Relaxed structures: ZnTe

The crystal structure of ZnTe was changed from P63mc (form 1) to zinc blende, wurtzite, P63mc (form 2) or NiAs type. The composition was held, and the atoms and the lattice relaxed within each structure's symmetry.

ZnTe (P63mc), started as P63mc (form 1), relaxed in PBEsol+D3 (GPAW):
{"group": "P6_3mc", "cell": {"a": 4.241, "c": 20.807}, "sites": [["Te", "2a", 0, 0, 0.1251], ["Te", "2b", "1/3", "2/3", 0.2916], ["Te", "2b", "1/3", "2/3", 0.9581], ["Zn", "2a", 0, 0, 0.4999], ["Zn", "2b", "1/3", "2/3", 0.1669], ["Zn", "2b", "1/3", "2/3", 0.8333]]}

ZnTe (P63/mmc), unstable to distortion according to a learned potential, relaxed in PBEsol+D3 (GPAW):
{"group": "P6_3/mmc", "cell": {"a": 3.94, "c": 6.597}, "sites": [["Te", "2c", "1/3", "2/3", 0.25], ["Zn", "2a", 0, 0, 0]]}
